Relaxed structures: IrAl

One point defect at a time was put into strained IrAl: Al vacancy (site 3 of 4); Ir vacancy (site 1 of 4). The perfect cell has 32 atoms. Its lattice was held, and the atoms relaxed.

A neutral Ir vacancy (site 1 of 4) in IrAl (P3m1), under -3% of biaxial strain in the (0001) plane, 32-atom cell, relaxed in PBE:
{"group": "P3m1", "cell": {"a": 5.553, "c": 16.806}, "sites": [["Al", "1a", 0, 0, 0.7484], ["Al", "1b", "1/3", "2/3", 0.3708], ["Al", "1b", "1/3", "2/3", 0.8882], ["Al", "1c", "2/3", "1/3", 0.1254], ["Al", "3d", 0.1654, 0.3307, 0.1214], ["Al", "3d", 0.3254, 0.1627, 0.8901], ["Al", "3d", 0.331, 0.1655, 0.3687], ["Al", "3d", 0.5006, 0.0012, 0.7482], ["Ir", "1a", 0, 0, 0.2408], ["Ir", "1a", 0, 0, 0.4873], ["Ir", "1c", "2/3", "1/3", 0.6301], ["Ir", "3d", 0.0019, 0.501, 0.2491], ["Ir", "3d", 0.1666, 0.3332, 0.6298], ["Ir", "3d", 0.5004, 0.0008, 0.0063], ["Ir", "3d", 0.5005, 0.001, 0.4877]]}
